Relaxed structures: UNCl

In UNCl, a fraction x of the Cl atoms was replaced by I. Every composition used one cell of 12 atoms with 4 of these sites, and the atoms and the lattice relaxed.

U2N2ICl (P4mm), spin-polarized, relaxed in PBEsol (VASP):
{"group": "P4mm", "cell": {"a": 3.797, "c": 8.518}, "sites": [["Cl", "1a", 0, 0, 0.3194], ["I", "1b", 0.5, 0.5, 0.6471], ["N", "2c", 0, 0.5, 0.0078], ["U", "1a", 0, 0, 0.8734], ["U", "1b", 0.5, 0.5, 0.1444]]}

UNI (P4/nmm), spin-polarized, relaxed in PBEsol (VASP):
{"group": "P4/nmm", "origin": 2, "cell": {"a": 3.845, "c": 9.359}, "sites": [["I", "2c", 0.25, 0.25, 0.3253], ["N", "2a", 0.25, 0.75, 0], ["U", "2c", 0.25, 0.25, 0.879]]}
